MgZn3Sn2Ge2N8 (P1)

MgZn3Sn2Ge2N8 was built from Zn2SnGeN4 (Pc; itself made from ZnGeN2 by substitution) by replacing 25% of the Zn by Mg in an ordered pattern.

We optimised the atoms and lattice with plane-wave PBE in VASP. We then ran the hybrid HSE06@PBE (GPAW) on the result. For comparison we relaxed it with the machine-learned potential PET-OMat-S.

Computing times, on virtual CPUs of a shared server
Method | k-points | One run
PBE (VASP) | 5×4×5 | not given
HSE06@PBE (GPAW) | 3×2×3 | 9.6 min on 4 CPUs
PET-OMat-S | n/a | under 1 s on 1 CPU
One run is the wall time to compute the 16-atom cell from scratch, at fixed geometry with those k-points, plus any analysis of its bands, orbitals and charges, which differs between methods.

Band gap (eV): PBE gives 0.97, HSE06@PBE gives 2.13
Formation energy (eV/atom): PBE gives −0.151, PET-OMat-S gives −0.206
Volume per atom (Å³): PBE gives 12.92, PET-OMat-S gives 12.93
Bulk modulus (GPa): PET-OMat-S gives 137
Harmonic-mean electron mass (m_e): PBE gives 0.121
Harmonic-mean hole mass (m_e): PBE gives 0.40

In PBE the gap is direct; the valence edge is mainly N p.

At 0 K, PET-OMat-S finds no imaginary vibration in a supercell of 32 atoms.

The crystal is triclinic (P1). Its primitive cell in POSCAR format:
MgZn3Sn2Ge2N8
1.0
-0.0027 5.4014 0.0026
0.0014 0.0032 6.7013
5.7099 0.0034 0.0012
N Mg Zn Ge Sn
8 1 3 2 2
Direct
0.3884 0.8956 0.6
0.8809 0.626 0.4204
0.8804 0.3708 0.9205
0.3853 0.1066 0.0995
0.3866 0.3571 0.5625
0.3863 0.6438 0.0621
0.8496 0.8792 0.9189
0.8493 0.1217 0.4149
0.9965 0.8799 0.5856
0.4998 0.3693 0.9183
0.5005 0.6309 0.4183
0.9991 0.1194 0.0863
0.502 0.883 0.9185
0.5022 0.119 0.4172
0.9983 0.6309 0.0792
0.9987 0.3669 0.5779

Mg has 4 N at 2.04 to 2.12 Å; Zn has 4 N at 2.04 to 2.14 Å; Sn has 4 N at 2.05 to 2.10 Å.